Relaxed structures: Mo6AgS8

In Mo6AgS8, every Ag atom was replaced by Li or Pb. Each began in the structure of Mo6AgS8, and the atoms and the lattice relaxed within its symmetry.

Mo6LiS8 (R-3), unstable to distortion according to a learned potential, relaxed in PBE (VASP):
{"group": "R-3", "cell": {"a": 9.365, "c": 10.879}, "sites": [["Li", "3a", 0, 0, 0], ["Mo", "18f", 0.0154, 0.1743, 0.3922], ["S", "6c", 0, 0, 0.2212], ["S", "18f", 0.0184, 0.3825, 0.2505]]}

Mo6PbS8 (R-3), relaxed in PBE (VASP):
{"group": "R-3", "cell": {"a": 9.295, "c": 11.565}, "sites": [["Mo", "18f", 0.014, 0.8406, 0.4026], ["Pb", "3a", 0, 0, 0], ["S", "6c", 0, 0, 0.2448], ["S", "18f", 0.0112, 0.6342, 0.2506]]}
